Computed properties of FeCo4Sn (C2/m)

This crystal was built from FeCo4Ga (C2/m) by replacing Ga by Sn.

Method
We optimised the atoms and lattice with plane-wave PBEsol in VASP, keeping the symmetry. We then ran r2SCAN (VASP) and TM (VASP) on the result. For comparison we relaxed it with the machine-learned potential MACE-MPA-0.

Computing times, on virtual CPUs of a shared AMD EPYC server
Method | k-points | One run
PBEsol (VASP) | 14×14×7 | not given
r2SCAN (VASP) | 14×14×7 | not given
TM (VASP) | 14×14×7 | not given
MACE-MPA-0 | n/a | under 1 s on 1 CPU
PBEsol+DMFT (w2dynamics) | 10×10×6 | 18 min on 8 CPUs
One run is the wall time to compute the 6-atom cell from scratch, at fixed geometry with those k-points, plus any analysis of its bands, orbitals and charges, which differs between methods. DMFT's k-points and times are for primitive cells, which can have fewer atoms, and one run covers its bands and all the iterations of its loop.

The cell's proportions changed by 36% as it relaxed. TM is Tao and Mo's meta-GGA, which comes from an expansion of the density matrix. The density of states is a broadened average over interpolated bands, and can be 20% or more from the value at the Fermi level itself. Bulk FeCo4Sn was computed with parallel spins. At its relaxed geometry under PBEsol, one antiparallel start ends about 95 meV per magnetic atom higher, and no other order was tried.

Properties
Formation energy (eV/atom): PBEsol gives 0.051, MACE-MPA-0 gives 0.092
Spin moment per atom (μB): PBEsol gives 1.25, r2SCAN gives 1.47, TM gives 1.32
Volume per atom (Å³): PBEsol gives 11.90, MACE-MPA-0 gives 12.64
Bulk modulus (GPa): MACE-MPA-0 gives 154
Density of states at E_F (states/eV per atom): PBEsol gives 1.09, r2SCAN gives 0.86, TM gives 0.97

It has no band gap in PBEsol, and the states at the Fermi level are mainly Co d. Dynamical mean-field theory (PBEsol+DMFT in w2dynamics; U = 7.3 eV and J = 0.88 eV on Co d; U = 6.6 eV and J = 0.82 eV on Fe d) describes the paramagnet at 600 K. Such results depend on U and J. The paramagnet is a metal whose quasiparticles are damped, so its mass enhancement is rough. It has a mass enhancement of 2.6 and unscreened d moments of up to 1.7 μB.

Stability
At 0 K, MACE-MPA-0 finds no imaginary vibration in a supercell of 48 atoms. In PBEsol it is unstable against its elements.

Structure
Monoclinic, C2/m (No. 12), with a = 8.066 Å, b = 3.530 Å, c = 5.282 Å, β = 108.4°
Fe 2a (0, 0, 0)
Co 4i (0.323, 0, 0.146), 4i (0.663, 0, 0.311)
Sn 2c (0, 0, 1/2)